Li2AgTaTe4 (I-42m)

This crystal was built from Li2AgTaS4 (I-42m) by replacing S by Te.

Method
Our DFT code relaxed the cell in r2SCAN, with our DFT code's soft PAW datasets, plane waves to 500 eV, Gaussian smearing of 0.02 eV. That geometry also served for G0W0@HSE06 (VASP). A copy was also relaxed with PBEsol (our DFT code).

Computing times, on virtual CPUs of a shared AMD EPYC server
Method | k-points | One run
r2SCAN (our DFT code) | 6×6×6 | 88 s on 1 CPU
PBEsol (our DFT code) | 6×6×6 | 70 s on 1 CPU
r2SCAN+D3(BJ)-ATM (our DFT code) | 6×6×6 | 65 s on 1 CPU
mBEEF (VASP) | 6×6×6 | not given
PBE0 (our DFT code) | 3×3×3 | 74 s on 1 CPU
HSE06 (VASP) | 3×3×3 | not given
G0W0@HSE06 (VASP) | 2×2×2 | not given
evGW0@r2SCAN (VASP) | 2×2×2 | not given
One run is the wall time to compute the 8-atom cell from scratch, at fixed geometry with those k-points, plus any analysis of its bands, orbitals and charges, which differs between methods.

The G0W0@HSE06 k-mesh misses a band edge, which was reached by a step of 0.10 eV along the r2SCAN bands. Spin-orbit coupling is left out of the properties listed below, though the crystal holds Te.

Structure
Tetragonal, I-42m (No. 121), with a = 6.382 Å, c = 12.590 Å
Li 4d (0, 1/2, 1/4)
Te 8i (0.264, 0.264, 0.1210)
Ag 2a (0, 0, 0)
Ta 2b (0, 0, 1/2)

Li has 4 Te at 2.78 Å; Ta has 4 Te at 2.62 Å; Ag has 4 Te at 2.83 Å.

Stability
At 0 K, r2SCAN finds no imaginary vibration at the zone centre, though PBEsol finds a vibration that is very soft or unstable.

Properties
Property | Method and value
Band gap (eV) | r2SCAN gives 0.99, G0W0@HSE06 gives 1.81, PBEsol gives 0.70
Formation energy (eV/atom) | r2SCAN gives −0.545, PBEsol gives −0.351
Volume per atom (Å³) | r2SCAN gives 32.05, PBEsol gives 30.78
Mean static permittivity | r2SCAN gives 11.0
Bulk modulus (GPa) | PBEsol gives 26
Harmonic-mean electron mass (m_e) | PBEsol gives 0.440

In r2SCAN the gap is indirect; the valence edge is mainly Te p; the conduction edge is mainly Ta d. The self-consistent evGW0@r2SCAN in the program VASP gives a band gap of 1.85 eV. BLYP in the program VASP disagrees on the volume per atom, giving 34.86 Å³.